Relaxed structures: CaO2

In CaO2, every Ca atom was replaced by Sr or Ba. Each began in the structure of CaO2, and the atoms and the lattice relaxed within its symmetry.

CaO2 (Immm), relaxed in PBEsol+D3(BJ) (VASP):
{"group": "Immm", "cell": {"a": 3.956, "b": 4.101, "c": 4.511}, "sites": [["Ca", "2a", 0, 0, 0], ["O", "4h", 0, 0.1811, 0.5]]}

CaO2 (Immm), relaxed in vdW-DF2 (VASP):
{"group": "Immm", "cell": {"a": 4.066, "b": 4.294, "c": 4.671}, "sites": [["Ca", "2a", 0, 0, 0], ["O", "4h", 0, 0.1821, 0.5]]}

CaO2 (Immm), relaxed in optB88-vdW (CP2K):
{"group": "Immm", "cell": {"a": 4.039, "b": 4.197, "c": 4.593}, "sites": [["Ca", "2a", 0, 0, 0], ["O", "4h", 0, 0.183, 0.5]]}

SrO2 (Immm), relaxed in HSE06 (our DFT code):
{"group": "Immm", "cell": {"a": 4.201, "b": 4.444, "c": 4.893}, "sites": [["O", "4h", 0, 0.1655, 0.5], ["Sr", "2a", 0, 0, 0]]}

SrO2 (Immm), relaxed in PBEsol (our DFT code):
{"group": "Immm", "cell": {"a": 4.202, "b": 4.375, "c": 4.862}, "sites": [["O", "4h", 0, 0.1699, 0.5], ["Sr", "2a", 0, 0, 0]]}

SrO2 (Immm), relaxed in PBEsol+D3(BJ) (VASP):
{"group": "Immm", "cell": {"a": 4.193, "b": 4.325, "c": 4.845}, "sites": [["O", "4h", 0, 0.1724, 0.5], ["Sr", "2a", 0, 0, 0]]}

SrO2 (Immm), relaxed in vdW-DF2 (VASP):
{"group": "Immm", "cell": {"a": 4.314, "b": 4.523, "c": 5.017}, "sites": [["O", "4h", 0, 0.1739, 0.5], ["Sr", "2a", 0, 0, 0]]}

SrO2 (Immm), relaxed in HISS (our DFT code):
{"group": "Immm", "cell": {"a": 4.167, "b": 4.432, "c": 4.882}, "sites": [["O", "4h", 0, 0.1636, 0.5], ["Sr", "2a", 0, 0, 0]]}

SrO2 (Immm), relaxed in optB88-vdW (CP2K):
{"group": "Immm", "cell": {"a": 4.288, "b": 4.42, "c": 4.935}, "sites": [["O", "4h", 0, 0.1746, 0.5], ["Sr", "2a", 0, 0, 0]]}

BaO2 (Immm), unstable to distortion according to a learned potential, relaxed in PBEsol+D3(BJ) (VASP):
{"group": "Immm", "cell": {"a": 4.423, "b": 4.551, "c": 5.17}, "sites": [["Ba", "2a", 0, 0, 0], ["O", "4h", 0, 0.1632, 0.5]]}

BaO2 (Immm), unstable to distortion according to a learned potential, relaxed in vdW-DF2 (VASP):
{"group": "Immm", "cell": {"a": 4.576, "b": 4.768, "c": 5.387}, "sites": [["Ba", "2a", 0, 0, 0], ["O", "4h", 0, 0.1648, 0.5]]}

BaO2 (Immm), unstable to distortion according to a learned potential, relaxed in HISS (our DFT code):
{"group": "Immm", "cell": {"a": 4.425, "b": 4.697, "c": 5.226}, "sites": [["Ba", "2a", 0, 0, 0], ["O", "4h", 0, 0.1541, 0.5]]}

BaO2 (Immm), unstable to distortion according to a learned potential, relaxed in optB88-vdW (CP2K):
{"group": "Immm", "cell": {"a": 4.572, "b": 4.669, "c": 5.328}, "sites": [["Ba", "2a", 0, 0, 0], ["O", "4h", 0, 0.1652, 0.5]]}

SrO2 (Immm), held on the lattice of CaO2, relaxed in HSE06 (our DFT code):
{"group": "Immm", "cell": {"a": 3.971, "b": 4.212, "c": 4.578}, "sites": [["O", "4h", 0, 0.1715, 0.5], ["Sr", "2a", 0, 0, 0]]}

SrO2 (Immm), held on the lattice of CaO2, relaxed in PBEsol (our DFT code):
{"group": "Immm", "cell": {"a": 3.981, "b": 4.145, "c": 4.543}, "sites": [["O", "4h", 0, 0.1761, 0.5], ["Sr", "2a", 0, 0, 0]]}

SrO2 (Immm), held on the lattice of CaO2, relaxed in r2SCAN (our DFT code):
{"group": "Immm", "cell": {"a": 3.995, "b": 4.177, "c": 4.564}, "sites": [["O", "4h", 0, 0.1757, 0.5], ["Sr", "2a", 0, 0, 0]]}

SrO2 (Immm), held on the lattice of CaO2, relaxed in PBEsol+D3(BJ) (VASP):
{"group": "Immm", "cell": {"a": 3.956, "b": 4.101, "c": 4.511}, "sites": [["O", "4h", 0, 0.1784, 0.5], ["Sr", "2a", 0, 0, 0]]}

SrO2 (Immm), held on the lattice of CaO2, relaxed in vdW-DF2 (VASP):
{"group": "Immm", "cell": {"a": 4.066, "b": 4.294, "c": 4.67}, "sites": [["O", "4h", 0, 0.1789, 0.5], ["Sr", "2a", 0, 0, 0]]}

SrO2 (Immm), held on the lattice of CaO2, relaxed in HISS (our DFT code):
{"group": "Immm", "cell": {"a": 3.938, "b": 4.2, "c": 4.572}, "sites": [["O", "4h", 0, 0.1697, 0.5], ["Sr", "2a", 0, 0, 0]]}

SrO2 (Immm), held on the lattice of CaO2, relaxed in optB88-vdW (CP2K):
{"group": "Immm", "cell": {"a": 4.039, "b": 4.197, "c": 4.593}, "sites": [["O", "4h", 0, 0.1799, 0.5], ["Sr", "2a", 0, 0, 0]]}
